Relaxed structures from a DFT study of Ti on Ta's site in Ta3N5 (Cmcm)

They can include metastable forms and reference structures, such as a clean host or a free molecule. Learned potentials proposed many of the starting structures, and made any amorphous part.

A periodic cell (N50Ta29Ti, charge +2, atomic moments summing to 0.7 μB), relaxed in r2SCAN:
80
Lattice="0 -10.2616 0 0 0 10.2984 -9.6807 -5.1308 0" pbc="T T T"
Ta -7.721 -11.664 0.626
Ta -3.882 -11.637 0.631
Ta -5.791 -6.51 0.634
Ta -1.948 -6.536 0.631
N -7.74 -7.113 0.749
Ta -9.675 -6.525 0.661
N -9.679 -12.285 0.781
N -5.816 -12.254 0.764
N -3.861 -7.123 0.762
N -1.941 -1.985 0.753
N -7.714 -9.815 1.234
N -3.859 -9.795 1.237
N 0 -9.806 1.245
N -5.821 -4.665 1.235
N -1.979 -4.684 1.234
Ta -7.674 -8.296 2.539
Ta -2.022 -3.163 2.542
N 0.001 -2.508 2.492
N -7.757 -12.704 2.594
Ta -3.868 -8.269 2.583
Ta -0.009 -8.234 2.555
N -5.785 -7.593 2.553
N -1.926 -7.569 2.59
Ta -5.833 -3.141 2.585
N -3.9 -2.462 2.56
N -7.724 -9.777 3.944
N -3.858 -9.783 3.939
N -5.827 -4.652 3.94
N -1.93 -4.644 3.942
N -0.004 -9.904 4.031
N -7.712 -7.138 4.339
N -1.965 -2.006 4.343
N -5.8 -12.231 4.386
N -3.882 -7.102 4.381
N -0.003 -7.082 4.385
Ta -9.676 -6.79 4.361
Ta -7.709 -11.623 4.545
Ta -3.871 -11.634 4.542
Ta -1.967 -6.487 4.546
Ta -5.804 -6.499 4.551
N -9.674 -15.341 5.377
Ta -7.72 -8.88 5.78
Ta -3.859 -8.888 5.774
Ta -5.823 -3.756 5.784
Ta -1.962 -3.748 5.783
N -7.72 -13.36 5.938
Ti -0.003 -8.4 5.893
N -5.805 -8.292 5.927
N -1.957 -8.23 5.944
N -9.676 -8.134 5.944
N -3.87 -3.165 5.921
N -7.757 -10.714 6.395
N -3.848 -10.747 6.377
N -5.825 -5.617 6.381
N -1.944 -5.583 6.394
N -5.787 -12.97 7.743
Ta -7.684 -12.261 7.741
Ta -3.865 -12.272 7.735
Ta -5.796 -7.145 7.739
Ta -1.982 -7.129 7.744
N -9.678 -12.871 7.771
N -7.729 -7.848 7.765
N -3.888 -7.837 7.753
N -1.946 -2.707 7.755
Ta -9.674 -7.287 7.936
N -9.678 -5.633 8.986
N -7.692 -10.755 9.095
N -3.875 -10.76 9.085
N -5.804 -5.629 9.086
N -1.973 -5.623 9.097
N -7.752 -13.437 9.537
N -1.925 -8.309 9.538
N -5.786 -8.31 9.561
N -3.892 -3.179 9.555
N 0.001 -3.222 9.556
Ta -7.67 -8.921 9.693
Ta -3.862 -8.913 9.688
Ta -0.002 -8.889 9.666
Ta -5.822 -3.783 9.688
Ta -2.013 -3.79 9.702

A periodic cell (N50Ta29Ti, charge -2, atomic moments summing to 0.8 μB), relaxed in r2SCAN:
80
Lattice="0 -10.2616 0 0 0 10.2984 -9.6807 -5.1308 0" pbc="T T T"
Ta -7.745 -11.642 0.612
Ta -3.866 -11.64 0.617
Ta -9.675 -6.498 0.618
Ta -5.803 -6.508 0.614
Ta -1.93 -6.509 0.618
N -5.801 -12.236 0.762
N -7.747 -7.104 0.757
N -3.88 -7.11 0.75
N 0 -7.099 0.752
N -1.933 -1.971 0.764
N -9.674 -14.908 1.229
N -7.75 -9.786 1.225
N -3.878 -9.785 1.226
N -5.809 -4.655 1.225
N -1.932 -4.656 1.224
N -7.741 -12.696 2.573
Ta -7.764 -8.25 2.578
Ta -3.888 -8.248 2.575
Ta -0.015 -8.246 2.592
N -5.819 -7.568 2.572
N -1.947 -7.57 2.572
Ta -5.818 -3.111 2.576
Ta -1.933 -3.118 2.583
N -3.867 -2.436 2.572
N -0.004 -2.446 2.566
N -7.751 -9.792 3.927
N -3.875 -9.784 3.92
N -0.006 -9.763 3.923
N -5.815 -4.653 3.92
N -1.942 -4.663 3.927
N -5.798 -12.241 4.383
N -7.753 -7.098 4.388
N -3.88 -7.111 4.394
N 0.001 -7.097 4.38
N -1.929 -1.967 4.383
Ta -7.757 -11.669 4.544
Ta -3.865 -11.636 4.535
Ta -5.807 -6.501 4.526
Ta -1.925 -6.536 4.545
Ta -9.672 -6.45 4.563
Ti -9.678 -14.008 5.741
Ta -7.747 -8.908 5.755
Ta -3.85 -8.887 5.771
Ta -5.827 -3.761 5.779
Ta -1.938 -3.777 5.757
N -7.748 -13.42 5.9
N -9.676 -8.308 5.914
N -5.811 -8.301 5.912
N -1.927 -8.292 5.909
N -3.861 -3.168 5.901
N -7.734 -10.753 6.383
N -3.862 -10.75 6.374
N -9.669 -5.594 6.366
N -5.807 -5.62 6.373
N -1.922 -5.623 6.381
N -9.672 -12.951 7.747
N -5.792 -12.983 7.723
Ta -7.746 -12.314 7.701
Ta -3.858 -12.291 7.721
N -3.876 -7.856 7.722
N -7.744 -7.827 7.726
Ta -5.797 -7.166 7.718
Ta -1.897 -7.186 7.703
Ta -9.671 -7.121 7.69
N -1.924 -2.696 7.724
N -7.743 -10.756 9.068
N -3.871 -10.751 9.069
N -9.679 -5.61 9.076
N -5.794 -5.62 9.069
N -1.938 -5.627 9.069
N -7.731 -13.43 9.546
N -9.678 -8.293 9.536
N -5.816 -8.3 9.532
N -1.941 -8.303 9.538
N -3.859 -3.166 9.545
Ta -9.679 -14.015 9.666
Ta -7.757 -8.903 9.673
Ta -3.874 -8.891 9.675
Ta -5.808 -3.764 9.676
Ta -1.931 -3.776 9.67

A periodic cell (N100Ta59Ti, charge -1), relaxed in r2SCAN:
160
Lattice="5.8084 -5.1308 10.2984 5.8084 -5.1308 -10.2984 13.553 5.1308 0" pbc="T T T"
Ta 15.49 -1.364 -9.679
N 13.554 -1.969 -9.538
N 5.806 -4.64 -9.063
Ta 9.664 -3.106 -7.724
Ta 13.547 -3.108 -7.724
N 11.619 -2.421 -7.724
N 15.488 -2.427 -7.724
N 5.807 -4.64 -6.384
N 9.68 -4.647 -6.374
N 13.552 -4.646 -6.374
N 15.489 0.485 -6.374
N 9.686 -1.971 -5.908
N 13.554 -1.969 -5.909
N 17.424 -1.967 -5.911
N 21.3 -1.967 -5.911
Ta 9.681 -6.495 -5.763
Ta 7.73 -1.384 -5.8
Ta 11.615 -1.368 -5.768
Ta 15.489 -1.364 -5.767
Ta 19.362 -1.343 -5.779
Ta 5.808 -3.757 -4.575
Ta 9.681 -3.759 -4.533
Ta 13.555 -3.761 -4.531
Ta 17.43 -3.759 -4.533
Ta 15.489 1.374 -4.532
N 3.871 -3.158 -4.393
N 7.747 -3.158 -4.394
N 11.62 -3.158 -4.388
N 15.491 -3.16 -4.387
N 19.363 -3.164 -4.387
N 13.552 1.974 -4.385
N 9.683 -5.61 -3.921
N 13.555 -5.611 -3.921
N 7.741 -0.486 -3.93
N 11.618 -0.481 -3.923
N 15.489 -0.481 -3.923
N 19.363 -0.477 -3.928
N 11.618 -7.824 -2.575
Ta 9.69 -7.146 -2.565
Ta 13.554 -7.149 -2.565
N 5.81 -2.693 -2.572
N 9.682 -2.699 -2.576
N 13.554 -2.7 -2.575
N 17.425 -2.697 -2.575
N 21.298 -2.697 -2.574
Ta 3.882 -2.016 -2.582
Ta 7.746 -2.017 -2.583
Ta 11.62 -2.019 -2.573
Ta 15.492 -2.017 -2.574
Ta 19.366 -2.012 -2.583
N 11.617 2.434 -2.572
N 15.49 2.434 -2.574
Ta 13.558 3.119 -2.564
N 9.688 -5.615 -1.22
N 13.552 -5.617 -1.219
N 17.428 -5.612 -1.226
N 21.299 -5.611 -1.225
N 3.876 -0.479 -1.227
N 7.748 -0.48 -1.228
N 11.621 -0.481 -1.226
N 15.491 -0.481 -1.226
N 19.363 -0.479 -1.228
N 9.678 -8.289 -0.755
N 13.555 -8.289 -0.755
N 3.872 -3.159 -0.761
N 7.746 -3.16 -0.761
N 11.618 -3.162 -0.76
N 15.49 -3.161 -0.761
N 19.36 -3.157 -0.763
N 9.683 1.971 -0.76
N 13.554 1.966 -0.762
Ta 11.616 -8.887 -0.573
Ta 5.808 -3.758 -0.624
Ta 9.68 -3.769 -0.617
Ta 13.553 -3.771 -0.616
Ta 17.426 -3.761 -0.619
Ta 21.296 -3.757 -0.617
Ta 7.746 1.37 -0.618
Ta 11.62 1.372 -0.616
Ta 15.488 1.374 -0.617
Ta 17.425 -6.499 0.62
Ta 3.874 -1.365 0.616
Ta 7.747 -1.367 0.615
Ta 11.617 -1.367 0.617
Ta 15.488 -1.366 0.617
Ta 19.363 -1.366 0.618
Ta 13.554 3.788 0.632
Ta 9.696 -6.515 0.651
Ta 13.539 -6.514 0.651
N 11.617 -7.098 0.772
N 15.495 -7.102 0.759
N 5.811 -1.968 0.76
N 9.682 -1.965 0.76
N 13.553 -1.965 0.76
N 17.424 -1.968 0.759
N 21.291 -1.972 0.758
N 11.616 3.163 0.763
N 15.492 3.163 0.762
N 5.808 -4.644 1.225
N 9.679 -4.644 1.227
N 13.55 -4.644 1.227
N 17.425 -4.644 1.226
N 21.296 -4.646 1.225
N 3.87 0.483 1.225
N 7.743 0.485 1.226
N 11.615 0.485 1.226
N 15.489 0.485 1.226
Ti 11.611 -8.226 2.577
N 9.675 -7.548 2.574
N 13.559 -7.548 2.575
Ta 5.805 -3.11 2.575
Ta 9.677 -3.111 2.574
Ta 13.55 -3.11 2.575
Ta 17.425 -3.107 2.575
Ta 21.306 -3.105 2.574
N 3.874 -2.427 2.575
N 7.745 -2.425 2.575
N 11.617 -2.425 2.574
N 15.49 -2.426 2.575
N 19.359 -2.419 2.575
Ta 11.614 2.023 2.575
Ta 15.485 2.023 2.575
N 13.554 2.695 2.575
N 5.809 -4.644 3.925
N 9.68 -4.644 3.923
N 13.552 -4.644 3.922
N 17.426 -4.644 3.924
N 11.616 0.485 3.924
N 15.49 0.485 3.924
N 11.616 -7.099 4.376
N 5.81 -1.967 4.39
N 9.681 -1.966 4.39
N 13.552 -1.965 4.389
N 17.423 -1.968 4.391
N 21.292 -1.971 4.392
Ta 9.694 -6.513 4.501
Ta 7.746 -1.367 4.536
Ta 11.616 -1.367 4.533
Ta 15.487 -1.366 4.533
Ta 19.362 -1.366 4.533
Ta 5.809 -3.758 5.774
Ta 9.681 -3.77 5.766
Ta 13.554 -3.771 5.765
Ta 17.428 -3.761 5.768
Ta 15.489 1.374 5.767
N 3.873 -3.159 5.912
N 7.746 -3.16 5.912
N 11.618 -3.162 5.91
N 15.49 -3.161 5.912
N 9.686 -5.616 6.369
N 11.619 -0.481 6.376
N 15.489 -0.481 6.376
N 19.362 -0.479 6.378
N 9.682 -2.699 7.727
N 13.554 -2.699 7.726
Ta 11.621 -2.019 7.723
Ta 15.492 -2.017 7.725
N 19.364 -0.477 9.078
N 11.62 -3.158 9.538
Ta 9.68 -3.759 9.682

A periodic cell (N100Ta59Ti, charge +1), relaxed in r2SCAN:
160
Lattice="5.8084 -5.1308 10.2984 5.8084 -5.1308 -10.2984 13.553 5.1308 0" pbc="T T T"
Ta 15.486 -1.365 -9.667
N 13.546 -1.971 -9.536
N 5.795 -4.882 -8.451
Ta 9.665 -3.094 -7.722
Ta 13.541 -3.112 -7.722
N 11.603 -2.415 -7.721
N 15.464 -2.423 -7.722
N 5.798 -4.897 -7.031
N 13.548 -4.65 -6.376
N 9.674 -4.64 -6.377
N 15.48 0.499 -6.37
N 9.675 -1.965 -5.899
N 13.546 -1.971 -5.908
N 17.406 -1.983 -5.93
N 21.307 -1.983 -5.93
Ta 9.672 -6.495 -5.783
N 5.797 -2.13 -5.845
Ta 7.738 -1.402 -5.79
Ta 11.62 -1.363 -5.766
Ta 15.486 -1.363 -5.777
Ta 19.354 -1.375 -5.837
Ta 9.699 -3.753 -4.538
Ta 13.559 -3.756 -4.537
Ta 17.423 -3.758 -4.545
Ta 15.464 1.37 -4.524
N 3.829 -3.166 -4.352
N 7.771 -3.168 -4.365
N 11.624 -3.155 -4.385
N 15.489 -3.154 -4.39
N 19.356 -3.124 -4.426
Ta 5.803 -3.597 -4.328
N 13.541 2.006 -4.336
N 19.348 -0.411 -4.108
N 9.68 -5.606 -3.933
N 13.581 -5.611 -3.93
N 7.752 -0.493 -3.922
N 11.623 -0.478 -3.921
N 15.462 -0.478 -3.925
N 11.614 -7.81 -2.561
Ta 9.609 -7.113 -2.592
Ta 13.624 -7.122 -2.587
N 5.806 -2.675 -2.577
N 9.701 -2.685 -2.563
N 13.557 -2.708 -2.572
N 17.425 -2.674 -2.593
N 21.263 -2.654 -2.602
Ta 3.8 -1.982 -2.55
Ta 7.817 -1.99 -2.556
Ta 11.641 -2.008 -2.565
Ta 15.483 -2.007 -2.577
Ta 19.335 -1.963 -2.606
N 11.616 2.457 -2.553
N 15.454 2.477 -2.543
Ta 13.527 3.168 -2.542
N 19.347 -0.453 -1.265
N 9.665 -5.617 -1.223
N 13.561 -5.623 -1.223
N 17.432 -5.609 -1.225
N 21.271 -5.609 -1.22
N 3.869 -0.476 -1.211
N 7.776 -0.48 -1.214
N 11.64 -0.482 -1.221
N 15.47 -0.478 -1.224
Ta 11.61 -8.731 -0.81
N 9.637 -8.297 -0.788
N 13.578 -8.298 -0.778
N 3.871 -3.158 -0.765
N 7.744 -3.166 -0.764
N 11.62 -3.172 -0.76
N 15.491 -3.167 -0.766
N 19.35 -3.123 -0.811
N 9.678 1.977 -0.756
N 13.546 2.004 -0.721
Ta 5.807 -3.75 -0.579
Ta 9.686 -3.778 -0.606
Ta 13.552 -3.782 -0.615
Ta 17.42 -3.759 -0.625
Ta 21.271 -3.76 -0.621
Ta 7.749 1.376 -0.608
Ta 11.61 1.372 -0.602
Ta 15.483 1.371 -0.598
Ta 9.672 -6.532 0.643
Ta 13.547 -6.532 0.646
Ta 17.428 -6.494 0.621
Ta 3.865 -1.364 0.639
Ta 7.753 -1.37 0.63
Ta 11.618 -1.382 0.618
Ta 15.484 -1.381 0.614
Ta 19.351 -1.374 0.596
N 11.606 -7.252 0.701
N 21.285 -1.964 0.745
Ta 13.546 3.743 0.679
N 15.485 -7.096 0.754
N 5.812 -1.972 0.765
N 9.684 -1.986 0.766
N 13.554 -1.984 0.767
N 17.427 -1.971 0.755
N 11.597 3.146 0.783
N 15.499 3.146 0.784
N 5.805 -4.652 1.222
N 9.709 -4.671 1.23
N 13.521 -4.671 1.227
N 17.439 -4.639 1.221
N 21.287 -4.632 1.223
N 3.865 0.491 1.234
N 7.737 0.481 1.231
N 11.58 0.465 1.225
N 15.513 0.466 1.226
Ti 11.603 -8.164 2.574
N 9.664 -7.491 2.577
N 13.546 -7.498 2.577
Ta 5.81 -3.111 2.578
Ta 9.688 -3.13 2.577
Ta 13.548 -3.13 2.576
Ta 17.425 -3.11 2.576
Ta 21.293 -3.093 2.576
N 3.889 -2.425 2.577
N 7.75 -2.439 2.577
N 11.619 -2.445 2.577
N 15.492 -2.446 2.577
N 19.363 -2.397 2.576
Ta 11.593 1.991 2.577
Ta 15.494 1.992 2.577
N 13.547 2.557 2.575
N 5.806 -4.652 3.933
N 9.709 -4.672 3.925
N 13.517 -4.671 3.926
N 17.438 -4.639 3.931
N 11.583 0.465 3.927
N 15.514 0.466 3.927
N 5.812 -1.972 4.388
N 9.682 -1.986 4.388
N 13.553 -1.985 4.386
N 17.426 -1.972 4.398
N 21.286 -1.966 4.407
Ta 9.671 -6.532 4.512
Ta 7.752 -1.37 4.525
Ta 11.617 -1.381 4.536
Ta 15.483 -1.38 4.54
Ta 19.351 -1.374 4.556
Ta 5.806 -3.749 5.735
Ta 15.483 1.373 5.75
Ta 9.686 -3.779 5.761
Ta 13.552 -3.782 5.768
Ta 17.421 -3.759 5.777
N 3.871 -3.157 5.919
N 7.743 -3.165 5.919
N 11.619 -3.171 5.914
N 15.49 -3.166 5.919
N 9.666 -5.618 6.377
N 11.64 -0.481 6.374
N 15.469 -0.477 6.377
N 19.346 -0.453 6.415
N 9.7 -2.686 7.718
N 13.556 -2.707 7.725
Ta 11.641 -2.008 7.718
Ta 15.482 -2.006 7.729
N 19.346 -0.414 9.253
N 11.623 -3.155 9.538
Ta 9.697 -3.753 9.692

A periodic cell (N100Ta59Ti, charge +3), relaxed in r2SCAN:
160
Lattice="5.8084 -5.1308 10.2984 5.8084 -5.1308 -10.2984 13.553 5.1308 0" pbc="T T T"
Ta 15.467 -1.353 -9.659
N 13.543 -1.964 -9.527
N 5.807 -4.883 -8.337
Ta 9.674 -3.08 -7.715
Ta 13.538 -3.111 -7.715
N 11.605 -2.41 -7.715
N 15.463 -2.424 -7.715
N 5.809 -4.884 -7.096
N 9.683 -4.629 -6.375
N 13.551 -4.645 -6.37
N 15.492 0.509 -6.364
N 9.676 -1.96 -5.892
N 13.544 -1.964 -5.904
N 17.4 -1.952 -5.933
N 21.33 -1.951 -5.936
Ta 9.704 -6.48 -5.782
N 5.804 -2.124 -5.814
Ta 7.745 -1.388 -5.765
Ta 11.619 -1.354 -5.759
Ta 15.468 -1.351 -5.771
Ta 19.361 -1.602 -5.706
Ta 13.553 -3.754 -4.533
Ta 17.387 -3.784 -4.522
Ta 9.701 -3.745 -4.531
Ta 15.474 1.374 -4.515
N 7.774 -3.169 -4.352
N 15.488 -3.151 -4.389
N 19.365 -3.151 -4.432
N 11.627 -3.148 -4.381
Ta 5.811 -3.592 -4.283
N 3.838 -3.169 -4.335
N 13.55 2.018 -4.334
N 19.355 -0.416 -4.124
N 9.696 -5.601 -3.934
N 13.594 -5.605 -3.928
N 7.769 -0.483 -3.911
N 11.633 -0.472 -3.914
N 15.45 -0.475 -3.921
N 11.622 -7.789 -2.58
Ta 9.607 -7.095 -2.591
Ta 13.645 -7.11 -2.588
N 5.814 -2.66 -2.551
N 9.711 -2.683 -2.558
N 13.567 -2.705 -2.569
N 17.439 -2.669 -2.598
N 21.263 -2.646 -2.607
Ta 11.65 -2.009 -2.568
Ta 15.492 -2.006 -2.576
Ta 19.342 -1.936 -2.555
Ta 13.536 3.191 -2.576
Ta 3.806 -1.965 -2.54
Ta 7.831 -1.981 -2.543
N 11.631 2.461 -2.534
N 15.458 2.485 -2.525
N 19.36 -0.441 -1.255
N 9.666 -5.61 -1.221
N 13.58 -5.614 -1.22
N 17.443 -5.603 -1.219
N 21.261 -5.607 -1.211
N 3.889 -0.471 -1.198
N 7.786 -0.475 -1.204
N 11.628 -0.481 -1.22
N 15.505 -0.476 -1.225
Ta 11.618 -8.724 -0.85
N 9.646 -8.301 -0.796
N 13.583 -8.3 -0.78
N 3.888 -3.156 -0.752
N 7.761 -3.16 -0.755
N 11.633 -3.156 -0.753
N 15.503 -3.15 -0.759
N 19.359 -3.111 -0.797
N 9.678 1.979 -0.742
N 13.556 1.982 -0.701
Ta 9.701 -3.768 -0.6
Ta 13.563 -3.77 -0.611
Ta 17.429 -3.755 -0.617
Ta 21.281 -3.757 -0.616
Ta 5.831 -3.735 -0.563
Ta 11.576 1.348 -0.611
Ta 15.539 1.349 -0.606
Ta 7.744 1.376 -0.599
Ta 9.68 -6.523 0.632
Ta 13.553 -6.52 0.634
Ta 17.427 -6.484 0.627
Ta 7.773 -1.364 0.641
Ta 11.629 -1.384 0.631
Ta 15.498 -1.384 0.627
Ta 19.362 -1.373 0.619
Ta 13.553 3.529 0.577
N 11.613 -7.257 0.682
Ta 3.896 -1.35 0.651
N 15.485 -7.09 0.76
N 5.831 -1.969 0.774
N 9.697 -1.986 0.775
N 13.566 -1.978 0.772
N 17.439 -1.966 0.765
N 21.3 -1.962 0.752
N 11.592 3.179 0.801
N 15.521 3.179 0.804
N 9.732 -4.671 1.234
N 13.522 -4.665 1.232
N 5.823 -4.649 1.228
N 17.439 -4.63 1.227
N 21.298 -4.623 1.231
N 3.871 0.501 1.244
N 7.743 0.486 1.238
N 11.584 0.477 1.224
N 15.531 0.477 1.224
Ti 11.614 -8.054 2.584
N 9.684 -7.488 2.584
N 13.539 -7.493 2.584
Ta 5.832 -3.114 2.585
Ta 9.702 -3.132 2.583
Ta 13.557 -3.13 2.583
Ta 17.433 -3.107 2.583
Ta 21.301 -3.081 2.583
N 3.908 -2.427 2.583
N 7.766 -2.44 2.583
N 11.633 -2.432 2.583
N 15.502 -2.432 2.583
N 19.374 -2.39 2.583
Ta 11.577 1.991 2.583
Ta 15.527 1.993 2.583
N 13.556 2.577 2.584
N 9.727 -4.671 3.933
N 13.524 -4.665 3.935
N 5.823 -4.648 3.939
N 17.44 -4.631 3.939
N 11.584 0.476 3.942
N 15.533 0.476 3.942
N 5.83 -1.969 4.394
N 9.697 -1.985 4.391
N 13.566 -1.978 4.393
N 17.44 -1.966 4.401
N 21.298 -1.963 4.414
Ta 9.677 -6.523 4.535
Ta 7.772 -1.363 4.526
Ta 11.628 -1.384 4.536
Ta 15.497 -1.385 4.539
Ta 19.361 -1.369 4.553
Ta 5.831 -3.735 5.734
Ta 9.702 -3.769 5.765
Ta 13.563 -3.771 5.776
Ta 17.429 -3.754 5.783
Ta 15.538 1.347 5.77
N 3.887 -3.154 5.919
N 7.762 -3.158 5.922
N 11.633 -3.156 5.919
N 15.503 -3.15 5.925
N 9.667 -5.61 6.388
N 11.627 -0.481 6.387
N 15.506 -0.477 6.391
N 19.359 -0.442 6.425
N 9.713 -2.685 7.725
N 13.568 -2.705 7.736
Ta 11.651 -2.009 7.735
Ta 15.492 -2.007 7.742
N 19.355 -0.417 9.293
N 11.627 -3.148 9.549
Ta 9.701 -3.747 9.698

A periodic cell (N100Ta59Ti, atomic moments summing to 0.8 μB), relaxed in r2SCAN:
160
Lattice="5.8084 -5.1308 10.2984 5.8084 -5.1308 -10.2984 13.553 5.1308 0" pbc="T T T"
Ta 15.495 -1.366 -9.669
N 13.555 -1.973 -9.537
N 5.81 -4.867 -8.493
Ta 9.671 -3.094 -7.723
Ta 13.552 -3.109 -7.722
N 11.612 -2.416 -7.722
N 15.477 -2.419 -7.722
N 5.803 -4.878 -7.027
N 13.554 -4.651 -6.377
N 9.681 -4.64 -6.378
N 15.485 0.496 -6.371
N 5.805 -2.122 -5.856
N 9.683 -1.967 -5.899
N 13.554 -1.973 -5.908
N 17.419 -1.977 -5.922
N 21.308 -1.975 -5.924
Ta 9.678 -6.495 -5.782
Ta 7.738 -1.407 -5.796
Ta 11.624 -1.367 -5.766
Ta 15.495 -1.364 -5.776
Ta 19.361 -1.335 -5.823
Ta 9.702 -3.757 -4.537
Ta 13.564 -3.757 -4.537
Ta 17.432 -3.756 -4.541
Ta 15.472 1.369 -4.525
N 3.84 -3.168 -4.363
N 7.774 -3.17 -4.373
N 11.629 -3.157 -4.386
N 15.493 -3.156 -4.392
N 19.363 -3.144 -4.417
Ta 5.809 -3.628 -4.342
N 13.547 1.996 -4.349
N 19.358 -0.424 -4.037
N 9.691 -5.61 -3.93
N 13.581 -5.614 -3.929
N 7.753 -0.496 -3.923
N 11.626 -0.481 -3.921
N 15.47 -0.481 -3.923
N 11.62 -7.83 -2.553
Ta 9.627 -7.123 -2.59
Ta 13.619 -7.13 -2.584
N 5.812 -2.692 -2.585
N 9.703 -2.688 -2.566
N 13.561 -2.71 -2.572
N 17.427 -2.683 -2.589
N 21.278 -2.664 -2.596
Ta 3.818 -1.99 -2.554
Ta 7.812 -1.997 -2.559
Ta 11.644 -2.013 -2.566
Ta 15.49 -2.012 -2.576
Ta 19.346 -1.979 -2.616
N 11.617 2.449 -2.559
N 15.468 2.468 -2.55
Ta 13.535 3.153 -2.539
N 19.354 -0.462 -1.253
N 9.675 -5.62 -1.224
N 13.563 -5.626 -1.225
N 17.434 -5.612 -1.225
N 21.278 -5.612 -1.224
N 3.882 -0.479 -1.215
N 7.774 -0.482 -1.216
N 11.64 -0.485 -1.221
N 15.481 -0.482 -1.222
Ta 11.615 -8.76 -0.791
N 9.648 -8.299 -0.779
N 13.581 -8.3 -0.77
N 3.877 -3.161 -0.762
N 7.748 -3.166 -0.762
N 11.623 -3.173 -0.759
N 15.493 -3.169 -0.763
N 19.355 -3.136 -0.798
N 9.683 1.974 -0.757
N 13.552 1.985 -0.735
Ta 5.811 -3.762 -0.585
Ta 9.69 -3.781 -0.608
Ta 13.557 -3.784 -0.617
Ta 17.427 -3.76 -0.624
Ta 21.277 -3.762 -0.62
Ta 7.754 1.374 -0.61
Ta 11.619 1.371 -0.605
Ta 15.487 1.371 -0.601
Ta 9.681 -6.536 0.643
Ta 13.549 -6.535 0.648
Ta 17.433 -6.496 0.621
Ta 3.871 -1.366 0.636
Ta 7.757 -1.371 0.629
Ta 11.622 -1.378 0.619
Ta 15.487 -1.378 0.616
Ta 19.356 -1.377 0.595
N 11.614 -7.239 0.708
N 21.291 -1.968 0.746
Ta 13.553 3.766 0.663
N 15.493 -7.098 0.753
N 5.818 -1.968 0.766
N 9.688 -1.985 0.766
N 13.557 -1.983 0.767
N 17.428 -1.973 0.757
N 11.607 3.147 0.773
N 15.502 3.149 0.773
N 5.81 -4.653 1.226
N 9.709 -4.671 1.228
N 13.527 -4.67 1.226
N 17.443 -4.642 1.223
N 21.293 -4.636 1.225
N 3.872 0.49 1.232
N 7.746 0.481 1.231
N 11.595 0.47 1.227
N 15.508 0.469 1.227
Ti 11.609 -8.169 2.573
N 9.668 -7.495 2.575
N 13.558 -7.499 2.575
Ta 5.811 -3.109 2.575
Ta 9.692 -3.13 2.576
Ta 13.551 -3.13 2.576
Ta 17.43 -3.111 2.576
Ta 21.299 -3.095 2.576
N 3.889 -2.422 2.576
N 7.755 -2.44 2.576
N 11.622 -2.445 2.576
N 15.495 -2.448 2.576
N 19.367 -2.406 2.576
Ta 11.614 2.005 2.578
Ta 15.484 2.006 2.576
N 13.553 2.593 2.57
N 5.811 -4.653 3.928
N 9.711 -4.672 3.924
N 13.523 -4.671 3.926
N 17.441 -4.643 3.93
N 11.596 0.471 3.925
N 15.51 0.471 3.924
N 5.817 -1.97 4.386
N 9.687 -1.985 4.387
N 13.556 -1.983 4.385
N 17.428 -1.972 4.395
N 21.292 -1.967 4.405
Ta 9.682 -6.538 4.509
Ta 7.755 -1.372 4.525
Ta 11.621 -1.377 4.534
Ta 15.486 -1.377 4.536
Ta 19.356 -1.378 4.553
Ta 5.811 -3.761 5.736
Ta 15.485 1.374 5.749
Ta 9.691 -3.783 5.76
Ta 13.556 -3.785 5.767
Ta 17.425 -3.76 5.776
N 3.878 -3.157 5.914
N 7.747 -3.168 5.916
N 11.622 -3.172 5.912
N 15.492 -3.168 5.914
N 9.677 -5.621 6.376
N 11.641 -0.483 6.372
N 15.479 -0.479 6.373
N 19.351 -0.463 6.403
N 9.701 -2.688 7.718
N 13.56 -2.708 7.723
Ta 11.642 -2.011 7.718
Ta 15.488 -2.01 7.726
N 19.354 -0.426 9.195
N 11.628 -3.157 9.538
Ta 9.701 -3.757 9.691
